Relaxed structures: LaRuNiGa2

One point defect at a time was put into LaRuNiGa2: Ga vacancy (4-fold site); Ru-on-Ga antisite (5-fold site). The perfect cell has 30 atoms. Its lattice was held, and the atoms relaxed.

LaRuNiGa2 (P4/nmm), relaxed in r2SCAN+SOC:
{"group": "P4/nmm", "origin": 2, "cell": {"a": 4.401, "c": 9.372}, "sites": [["Ga", "2b", 0.25, 0.75, 0.5], ["Ga", "2c", 0.25, 0.25, 0.1303], ["La", "2c", 0.25, 0.25, 0.7715], ["Ni", "2c", 0.25, 0.25, 0.3904], ["Ru", "2a", 0.25, 0.75, 0]]}

A neutral Ga vacancy (4-fold site) in LaRuNiGa2 (P4/nmm), 30-atom cell, relaxed in r2SCAN (doubtful: the cell's symmetry or starting geometry may have kept it from a lower structure):
{"group": "C222", "cell": {"a": 6.234, "b": 18.701, "c": 9.346}, "sites": [["Ga", "2c", 0, 0.5, 0.5], ["Ga", "4h", 0, 0.1626, 0.5], ["Ga", "4h", 0, 0.3398, 0.5], ["Ga", "4k", 0.25, 0.25, 0.8719], ["Ga", "8l", 0.2464, 0.082, 0.1366], ["La", "4k", 0.25, 0.25, 0.2305], ["La", "8l", 0.2485, 0.4166, 0.7705], ["Ni", "4k", 0.25, 0.25, 0.6032], ["Ni", "8l", 0.1689, 0.0543, 0.417], ["Ru", "2a", 0, 0, 0], ["Ru", "2b", 0, 0.5, 0], ["Ru", "4g", 0, 0.1657, 0], ["Ru", "4g", 0, 0.3356, 0]]}

A neutral Ga vacancy (4-fold site) in LaRuNiGa2 (P4/nmm), 30-atom cell, relaxed in PBEsol (doubtful: the cell's symmetry or starting geometry may have kept it from a lower structure):
{"group": "C222", "cell": {"a": 6.14, "b": 18.421, "c": 9.378}, "sites": [["Ga", "2c", 0, 0.5, 0.5], ["Ga", "4h", 0, 0.1634, 0.5], ["Ga", "4h", 0, 0.3405, 0.5], ["Ga", "4k", 0.25, 0.25, 0.8706], ["Ga", "8l", 0.2467, 0.0817, 0.143], ["La", "4k", 0.25, 0.25, 0.2319], ["La", "8l", 0.2492, 0.4161, 0.7695], ["Ni", "4k", 0.25, 0.25, 0.6067], ["Ni", "8l", 0.1644, 0.0531, 0.4141], ["Ru", "2a", 0, 0, 0], ["Ru", "2b", 0, 0.5, 0], ["Ru", "4g", 0, 0.1647, 0], ["Ru", "4g", 0, 0.337, 0]]}

A neutral Ru-on-Ga antisite (5-fold site) in LaRuNiGa2 (P4/nmm), 30-atom cell, relaxed in r2SCAN:
{"group": "Cmm2", "cell": {"a": 6.234, "b": 18.701, "c": 9.346}, "sites": [["Ga", "2a", 0, 0, 0.1411], ["Ga", "4c", 0.25, 0.25, 0.5021], ["Ga", "4e", 0, 0.1638, 0.8729], ["Ga", "4e", 0, 0.3344, 0.1291], ["Ga", "8f", 0.2438, 0.4143, 0.5002], ["La", "2a", 0, 0, 0.7542], ["La", "2b", 0, 0.5, 0.2378], ["La", "4e", 0, 0.1696, 0.2341], ["La", "4e", 0, 0.3299, 0.7669], ["Ni", "2a", 0, 0, 0.4005], ["Ni", "2b", 0, 0.5, 0.6123], ["Ni", "4e", 0, 0.1666, 0.6118], ["Ni", "4e", 0, 0.3301, 0.3869], ["Ru", "2b", 0, 0.5, 0.8584], ["Ru", "4c", 0.25, 0.25, 0.0013], ["Ru", "8f", 0.2435, 0.4219, 0.9962]]}

A neutral Ru-on-Ga antisite (5-fold site) in LaRuNiGa2 (P4/nmm), 30-atom cell, relaxed in PBEsol:
{"group": "Cmm2", "cell": {"a": 6.14, "b": 18.421, "c": 9.378}, "sites": [["Ga", "2a", 0, 0, 0.1439], ["Ga", "4c", 0.25, 0.25, 0.5027], ["Ga", "4e", 0, 0.1639, 0.871], ["Ga", "4e", 0, 0.3349, 0.1306], ["Ga", "8f", 0.2448, 0.4139, 0.4997], ["La", "2a", 0, 0, 0.7526], ["La", "2b", 0, 0.5, 0.2384], ["La", "4e", 0, 0.1698, 0.2346], ["La", "4e", 0, 0.3305, 0.7662], ["Ni", "2a", 0, 0, 0.3992], ["Ni", "2b", 0, 0.5, 0.6118], ["Ni", "4e", 0, 0.167, 0.6148], ["Ni", "4e", 0, 0.33, 0.3845], ["Ru", "2b", 0, 0.5, 0.8566], ["Ru", "4c", 0.25, 0.25, 0.0018], ["Ru", "8f", 0.2446, 0.422, 0.9966]]}

A neutral Ru-on-Ga antisite (5-fold site) in LaRuNiGa2 (P4/nmm), 30-atom cell, relaxed in r2SCAN+SOC:
{"group": "Cmm2", "cell": {"a": 6.224, "b": 18.672, "c": 9.372}, "sites": [["Ga", "2a", 0, 0, 0.8589], ["Ga", "4c", 0.25, 0.25, 0.4978], ["Ga", "4e", 0, 0.1639, 0.1272], ["Ga", "4e", 0, 0.3344, 0.871], ["Ga", "8f", 0.2435, 0.4143, 0.4997], ["La", "2a", 0, 0, 0.2463], ["La", "2b", 0, 0.5, 0.7621], ["La", "4e", 0, 0.1695, 0.7656], ["La", "4e", 0, 0.3299, 0.2334], ["Ni", "2a", 0, 0, 0.6], ["Ni", "2b", 0, 0.5, 0.3869], ["Ni", "4e", 0, 0.1666, 0.3877], ["Ni", "4e", 0, 0.3301, 0.6138], ["Ru", "2b", 0, 0.5, 0.1413], ["Ru", "4c", 0.25, 0.25, 0.9987], ["Ru", "8f", 0.2437, 0.4218, 0.0039]]}
